Relaxed structures: ZnIn2Se4

In ZnIn2Se4, every Zn atom was replaced by Ca, Cd or Hg. Each began in the structure of ZnIn2Se4, and the atoms and the lattice relaxed within its symmetry.

ZnIn2Se4 (I-4), relaxed in PBE (SIESTA):
{"group": "I-4", "cell": {"a": 5.785, "c": 11.771}, "sites": [["In", "2b", 0, 0, 0.5], ["In", "2c", 0, 0.5, 0.25], ["Se", "8g", 0.2116, 0.7338, 0.8676], ["Zn", "2a", 0, 0, 0]]}

CaIn2Se4 (I-4), relaxed in PBE (SIESTA):
{"group": "I-4", "cell": {"a": 6.848, "c": 9.054}, "sites": [["Ca", "2a", 0, 0, 0], ["In", "2b", 0, 0, 0.5], ["In", "2c", 0, 0.5, 0.25], ["Se", "8g", 0.2215, 0.2373, 0.6573]]}

CdIn2Se4 (I-4), relaxed in PBEsol (GPAW):
{"group": "I-4", "cell": {"a": 5.831, "c": 11.528}, "sites": [["Cd", "2a", 0, 0, 0], ["In", "2b", 0, 0, 0.5], ["In", "2c", 0, 0.5, 0.25], ["Se", "8g", 0.2218, 0.272, 0.6388]]}

CdIn2Se4 (I-4), relaxed in PBE (SIESTA):
{"group": "I-4", "cell": {"a": 5.957, "c": 11.822}, "sites": [["Cd", "2a", 0, 0, 0], ["In", "2b", 0, 0, 0.5], ["In", "2c", 0, 0.5, 0.25], ["Se", "8g", 0.2226, 0.2714, 0.6382]]}

HgIn2Se4 (I-4), relaxed in PBEsol (GPAW):
{"group": "I-4", "cell": {"a": 5.846, "c": 11.526}, "sites": [["Hg", "2a", 0, 0, 0], ["In", "2b", 0, 0, 0.5], ["In", "2c", 0, 0.5, 0.25], ["Se", "8g", 0.2189, 0.2709, 0.6403]]}

HgIn2Se4 (I-4), relaxed in PBE (SIESTA):
{"group": "I-4", "cell": {"a": 5.94, "c": 11.815}, "sites": [["Hg", "2a", 0, 0, 0], ["In", "2b", 0, 0, 0.5], ["In", "2c", 0, 0.5, 0.25], ["Se", "8g", 0.2196, 0.2722, 0.6396]]}

CdIn2Se4 (I-4), held on the lattice of ZnIn2Se4, relaxed in PBEsol (GPAW):
{"group": "I-4", "cell": {"a": 5.667, "c": 11.484}, "sites": [["Cd", "2a", 0, 0, 0], ["In", "2b", 0, 0, 0.5], ["In", "2c", 0, 0.5, 0.25], ["Se", "8g", 0.2138, 0.2809, 0.6414]]}

CdIn2Se4 (I-4), held on the lattice of ZnIn2Se4, relaxed in PBE (SIESTA):
{"group": "I-4", "cell": {"a": 5.786, "c": 11.769}, "sites": [["Cd", "2a", 0, 0, 0], ["In", "2b", 0, 0, 0.5], ["In", "2c", 0, 0.5, 0.25], ["Se", "8g", 0.2148, 0.2801, 0.6407]]}
